Relaxed structures: Mo6IrPt

In Mo6IrPt, one Pt atom in 4 was replaced by Cu or Ag. All runs used one cell of 32 atoms, in which the atoms and the lattice relaxed.

Mo6IrPt (Pm-3), relaxed in PBEsol (VASP):
{"group": "Pm-3", "cell": {"a": 4.951}, "sites": [["Ir", "1b", 0.5, 0.5, 0.5], ["Mo", "6g", 0, 0.2518, 0.5], ["Pt", "1a", 0, 0, 0]]}

Cu substituting for Pt in Mo6IrPt (Pm-3), 1 in 4, relaxed in PBEsol (VASP):
{"group": "Im-3", "cell": {"a": 9.88}, "sites": [["Cu", "2a", 0, 0, 0], ["Ir", "8c", 0.25, 0.25, 0.25], ["Mo", "24g", 0, 0.1246, 0.2453], ["Mo", "24g", 0, 0.3738, 0.2501], ["Pt", "6b", 0, 0, 0.5]]}

Ag substituting for Pt in Mo6IrPt (Pm-3), 1 in 4, relaxed in PBEsol (VASP):
{"group": "Im-3", "cell": {"a": 9.909}, "sites": [["Ag", "2a", 0, 0, 0], ["Ir", "8c", 0.25, 0.25, 0.25], ["Mo", "24g", 0, 0.1261, 0.2506], ["Mo", "24g", 0, 0.374, 0.25], ["Pt", "6b", 0, 0, 0.5]]}
